Relaxed structures: RuIr

Films of RuIr with (11-20) faces were cut to different thicknesses. Each has the bulk's composition, and bare surfaces. The in-plane lattice was held at the bulk's, and all atoms relaxed.

The (11-20) surface of RuIr (P-6m2), 4.1 Å film, relaxed in PBEsol (VASP):
6
Lattice="4.3193 0 0 0 4.6886 0 0 0 15.7069" pbc="T T F"
Ir 2.16 0.932 6.613
Ru 0 2.186 6.635
Ir 2.16 3.292 7.853
Ru 0 4.538 7.853
Ir 2.16 0.932 9.094
Ru 0 2.186 9.072

The (11-20) surface of RuIr (P-6m2), 5.4 Å film, relaxed in PBEsol (VASP):
8
Lattice="4.3193 0 0 0 4.6886 0 0 0 17.0604" pbc="T T F"
Ir 2.16 0.883 6.612
Ru 0 2.232 6.644
Ir 2.16 3.218 7.837
Ru 0 4.608 7.852
Ir 2.16 0.873 9.223
Ru 0 2.264 9.209
Ir 2.16 3.227 10.449
Ru 0 4.576 10.416

The (11-20) surface of RuIr (P-6m2), 6.8 Å film, relaxed in PBEsol (VASP):
10
Lattice="4.3193 0 0 0 4.6886 0 0 0 18.4139" pbc="T T F"
Ir 2.16 0.839 6.631
Ru 0 2.272 6.635
Ir 2.16 3.198 7.823
Ru 0 4.613 7.842
Ir 2.16 0.801 9.207
Ru 0 2.362 9.207
Ir 2.16 3.198 10.591
Ru 0 4.613 10.572
Ir 2.16 0.839 11.783
Ru 0 2.272 11.779

The (11-20) surface of RuIr (P-6m2), 8.1 Å film, relaxed in PBEsol (VASP):
12
Lattice="4.3193 0 0 0 4.6886 0 0 0 19.7674" pbc="T T F"
Ir 2.16 0.858 6.644
Ru 0 2.278 6.62
Ir 2.16 3.205 7.834
Ru 0 4.609 7.846
Ir 2.16 0.791 9.212
Ru 0 2.326 9.195
Ir 2.16 3.135 10.555
Ru 0 4.67 10.572
Ir 2.16 0.861 11.933
Ru 0 2.265 11.922
Ir 2.16 3.202 13.123
Ru 0 4.622 13.147
